Relaxed structures: HfPt4S2Se8

Sheets with different numbers of layers were taken from layered HfPt4S2Se8, stacked as in the bulk. Each sheet stands free in vacuum, and its atoms and in-plane lattice relaxed.

HfPt4S2Se8 (Cm), relaxed in rVV10:
{"group": "Cm", "cell": {"a": 13.009, "b": 3.749, "c": 13.974, "beta": 96.32}, "sites": [["Hf", "2a", 0.1776, 0, 0.6167], ["Pt", "2a", 0.0131, 0, 0.0017], ["Pt", "2a", 0.1067, 0.5, 0.7933], ["Pt", "2a", 0.2909, 0.5, 0.3972], ["Pt", "2a", 0.4091, 0, 0.199], ["S", "2a", 0.2353, 0, 0.7916], ["S", "2a", 0.395, 0, 0.0237], ["Se", "2a", 0.0337, 0.5, 0.6072], ["Se", "2a", 0.0417, 0, 0.186], ["Se", "2a", 0.1419, 0.5, 0.978], ["Se", "2a", 0.1593, 0, 0.4123], ["Se", "2a", 0.2762, 0.5, 0.2116], ["Se", "2a", 0.3184, 0.5, 0.5823], ["Se", "2a", 0.4229, 0, 0.3824], ["Se", "2a", 0.478, 0.5, 0.817]]}

A sheet of HfPt4S2Se8 (Cm), 1 layer, relaxed in r2SCAN+D3(BJ):
15
Lattice="15.6603 -0.0193 0 -0.426 3.6471 0 0 0 16.3481" pbc="T T F"
Se 4.868 2.417 6.556
Se 8.376 0.978 6.815
Se 2.067 0.241 6.999
Se 11.164 3.152 7.08
S 14.441 1.687 7.252
Hf 6.06 0.708 8.199
Pt 2.954 2.193 8.274
Pt 9.02 2.902 8.31
Pt 0.022 0.003 8.429
Pt 12.381 1.446 8.447
S 4.013 0.469 9.629
Se 10.227 1.194 9.684
Se 0.925 1.956 9.693
Se 6.941 2.659 9.777
Se 13.183 3.388 9.823

A sheet of HfPt4S2Se8 (Cm), 1 layer, relaxed in rVV10:
15
Lattice="15.938 -0.0195 0 -0.4335 3.7114 0 0 0 16.3481" pbc="T T F"
Se 4.956 2.46 6.486
Se 8.494 0.992 6.807
Se 2.119 0.247 6.976
Se 11.367 3.209 7.057
S 14.709 1.718 7.245
Hf 6.109 0.713 8.175
Pt 3.03 2.235 8.276
Pt 9.176 2.953 8.312
Pt 0.034 0.004 8.441
Pt 12.608 1.473 8.456
S 4.096 0.478 9.671
Se 10.412 1.216 9.716
Se 0.96 1.993 9.732
Se 7.036 2.703 9.755
Se 13.427 3.449 9.864

A sheet of HfPt4S2Se8 (Cm), 2 layers, relaxed in r2SCAN+D3(BJ):
30
Lattice="15.7153 -0.0144 0 -0.4263 3.6501 0 0 0 21.977" pbc="T T F"
Se 4.862 2.418 6.349
Se 8.474 0.99 6.764
Se 2.13 0.249 6.969
Se 11.315 3.171 7.076
S 14.579 1.703 7.283
Hf 6.042 0.706 7.981
Pt 3.046 2.206 8.216
Pt 9.13 2.916 8.249
Pt 0.113 0.013 8.447
Pt 12.512 1.461 8.463
Se 6.963 2.663 9.527
S 4.133 0.483 9.562
Se 10.32 1.205 9.638
Se 1.048 1.972 9.689
Se 13.327 3.406 9.827
Se 8.243 0.963 12.381
Se 11.196 3.158 12.571
Se 14.483 1.692 12.714
Se 4.986 2.432 12.67
S 2.075 0.242 12.846
Pt 6.256 0.731 13.988
Pt 12.356 1.443 13.995
Pt 2.888 2.187 14.029
Hf 8.927 2.893 14.046
Pt 0.013 0.002 14.053
Se 4.172 0.487 15.328
Se 13.18 3.389 15.34
Se 0.819 1.946 15.419
S 6.837 2.648 15.39
Se 10.335 1.207 15.558

A sheet of HfPt4S2Se8 (Cm), 2 layers, relaxed in rVV10:
30
Lattice="16.0413 -0.0118 0 -0.4345 3.7201 0 0 0 21.977" pbc="T T F"
Se 4.918 2.46 6.321
Se 8.603 1.005 6.785
Se 2.152 0.251 7.044
Se 11.545 3.234 7.117
S 14.88 1.738 7.386
Hf 6.099 0.712 7.97
Pt 3.108 2.248 8.299
Pt 9.29 2.97 8.288
Pt 12.755 1.49 8.55
Pt 0.109 0.013 8.573
Se 7.055 2.709 9.526
S 4.25 0.496 9.649
Se 10.502 1.227 9.711
Se 1.076 2.011 9.835
Se 13.572 3.471 9.956
Se 8.436 0.985 12.276
Se 11.389 3.216 12.503
Se 14.83 1.732 12.595
Se 5.138 2.485 12.602
S 2.165 0.253 12.763
Pt 12.635 1.476 13.9
Pt 0.052 0.006 13.969
Pt 6.433 0.751 13.955
Pt 2.985 2.234 13.973
Hf 9.036 2.941 13.992
Se 4.285 0.5 15.312
Se 13.491 3.461 15.27
Se 0.865 1.986 15.376
S 7.001 2.703 15.416
Se 10.564 1.234 15.456
